Relaxed structures: CuAsS

Films of CuAsS were cut with (001) or (100) faces. Each has the bulk's composition, and bare surfaces. The in-plane lattice was held at the bulk's, and all atoms relaxed.

CuAsS (Pnma), relaxed in PBEsol (GPAW):
{"group": "Pnma", "cell": {"a": 11.283, "b": 3.765, "c": 5.377}, "sites": [["As", "4c", 0.0148, 0.75, 0.6517], ["Cu", "4c", 0.1753, 0.75, 0.9367], ["S", "4c", 0.1692, 0.25, 0.1713]]}

The (001) surface of CuAsS (Pnma), 8.1 Å film, relaxed in PBEsol (GPAW):
18
Lattice="11.2862 0 0 0 3.7649 0 0 0 20.3711" pbc="T T F"
As 5.949 2.824 6.695
S 9.344 2.824 6.952
Cu 2.136 2.824 7.543
S 4.202 2.824 8.052
As 11.202 2.824 8.061
Cu 7.633 2.824 8.388
Cu 3.448 0.941 9.135
S 7.41 0.941 9.709
As 10.987 0.941 9.699
S 1.767 0.941 10.662
As 5.344 0.941 10.672
Cu 9.091 0.941 11.236
Cu 1.99 2.824 11.983
As 5.559 2.824 12.31
S 9.845 2.824 12.319
Cu 7.779 2.824 12.828
S 3.701 2.824 13.419
As 0.306 2.824 13.676

The (100) surface of CuAsS (Pnma), 11.3 Å film, relaxed in PBEsol (GPAW):
12
Lattice="3.7649 0 0 0 5.3755 0 0 0 22.5856" pbc="T T F"
S 0.941 1.709 6.495
Cu 2.824 2.77 6.926
As 2.824 4.642 8.314
As 0.941 0.905 8.615
S 2.824 3.682 10.38
Cu 0.941 2.418 10.457
Cu 2.824 5.106 12.129
S 0.941 0.994 12.206
As 2.824 3.593 13.971
As 0.941 1.954 14.271
Cu 0.941 0.083 15.66
S 2.824 4.397 16.091
